Tetragonal ZrCo2As2 from first principles

This crystal was built from ZrCo2P2 (I4/mmm) by replacing P by As.

How was it computed?
The geometry is from r2SCAN (our DFT code, 500 eV cutoff) under symmetry constraints. Values from the hybrid HSE06 (our DFT code) and PBEsol (our DFT code) follow a separate relaxation.

Computing times, on virtual CPUs of a shared AMD EPYC server
Method | k-points | One run
r2SCAN (our DFT code) | 11×11×11 | 92 s on 1 CPU
PBEsol (our DFT code) | 11×11×11 | 49 s on 1 CPU
r2SCAN+rVV10 (our DFT code) | 11×11×11 | 67 s on 1 CPU
HSE06 (our DFT code) | 9×9×9 | 41 s on 12 CPUs
PBEsol+DMFT (w2dynamics) | 12×12×12 | not given
One run is the wall time to compute the 5-atom cell from scratch, at fixed geometry with those k-points, plus any analysis of its bands, orbitals and charges, which differs between methods. DMFT's k-points and times are for primitive cells, which can have fewer atoms, and one run covers its bands and all the iterations of its loop.

r2SCAN tends to overstate a metal's moments. HSE06 tends to make a metal's bands too wide and its moments too large, so a GGA is often nearer to measurement. Bulk ZrCo2As2 was computed with parallel spins. At its relaxed geometry under PBEsol, one antiparallel start ends within 15 meV per magnetic atom, so the true order is left open. That test may not hold for r2SCAN, which finds much larger moments.

Where are the atoms?
The crystal is tetragonal (I4/mmm). Its primitive cell in JSON:
{"lattice_angstrom": [[0.0, -3.8376, 0.0], [-3.8376, 0.0, 0.0], [1.9188, -1.9188, -4.9332]], "species": ["As", "As", "Co", "Co", "Zr"], "fractional": [[0.3738, 0.6262, 0.2525], [0.6262, 0.3738, 0.7475], [0.75, 0.75, 0.5], [0.25, 0.25, 0.5], [0.0, 0.0, 0.0]]}

What does the calculation predict?
Property | r2SCAN | HSE06 | PBEsol
Formation energy (eV/atom) | −0.479 | −0.479 | −0.568
Spin moment per atom (μB) | 0.29 | 0.34 | 0.23
Volume per atom (Å³) | 14.53 | 14.38 | 14.23
Bulk modulus (GPa) | n/a | n/a | 172

It has no band gap in r2SCAN, and the states at the Fermi level are mainly Co d and Zr d. It has none in HSE06 either. BLYP in the program VASP disagrees on the volume per atom, giving 15.78 Å³. Dynamical mean-field theory (PBEsol+DMFT in w2dynamics; U = 7.3 eV and J = 0.88 eV on Co d; a static U of 2 eV on As p) describes the paramagnet at 600 K. Such results depend on U and J, and some true Mott insulators stay metals. The paramagnet is a Fermi liquid. It has a mass enhancement of 1.6 and no large unscreened d moment.

What is known of its stability?
At 0 K, r2SCAN finds no imaginary vibration at the zone centre, though the machine-learned potential MACE-MPA-0 finds it unstable, with imaginary vibration in a supercell of 40 atoms (down to 53i cm⁻¹).